Tetragonal SnGeS4 from first principles

SnGeS4 was derived from SnGeSe4 (P-42c) by replacing Se by S.

We optimised the atoms and lattice with plane-wave PBEsol in our DFT code, keeping the symmetry. We then ran the hybrid HSE06 (VASP) on the result. For comparison we relaxed it with the machine-learned potential PET-OMat-S and r2SCAN (our DFT code).

Computing times, on virtual CPUs of a shared AMD EPYC server
Method | k-points | One run
PBEsol (our DFT code) | 4×4×3 | 33 s on 1 CPU
r2SCAN (our DFT code) | 4×4×3 | 25 s on 1 CPU
TASK (GPAW) | 4×4×3 | not given
HSE06 (VASP) | 2×2×2 | not given
PBEsol0 (our DFT code) | 2×2×2 | 36 s on 1 CPU
PET-OMat-S | n/a | under 1 s on 1 CPU
One run is the wall time to compute the 12-atom cell from scratch, at fixed geometry with those k-points, plus any analysis of its bands, orbitals and charges, which differs between methods.

The formation energy's elemental references include the S8 molecule.

The crystal is tetragonal, P-42c (No. 112), with a = 5.630 Å, c = 9.374 Å. Its sites are Ge 2b (1/2, 0, 1/4); S 8n (0.277, 0.254, 0.126); Sn 2e (0, 0, 0). Sn has 4 S at 2.43 Å; Ge has 4 S at 2.23 Å.

At 0 K, PBEsol finds no imaginary vibration at the zone centre.

Property | Method and value
Band gap (eV) | PBEsol gives 1.15, HSE06 gives 2.34, r2SCAN gives 1.64
Formation energy (eV/atom) | PBEsol gives −0.333, PET-OMat-S gives −0.316, r2SCAN gives −0.424
Volume per atom (Å³) | PBEsol gives 24.76, PET-OMat-S gives 26.61, r2SCAN gives 25.53
Bulk modulus (GPa) | PBEsol gives 25, PET-OMat-S gives 22
Harmonic-mean electron mass (m_e) | PBEsol gives 0.232
Harmonic-mean hole mass (m_e) | r2SCAN gives 2.86
Shear modulus (GPa) | PBEsol gives 11, PET-OMat-S gives 11
Debye temperature from elasticity (K) | PBEsol gives 198, PET-OMat-S gives 200

In PBEsol the gap is nearly direct; the valence edge is mainly S p; the conduction edge is mainly S p and Sn s. Local-orbital WC in the program PySCF disagrees on the harmonic-mean hole mass, giving 7.30 m_e. TASK in the program GPAW disagrees on the harmonic-mean hole mass, giving 2.05 m_e.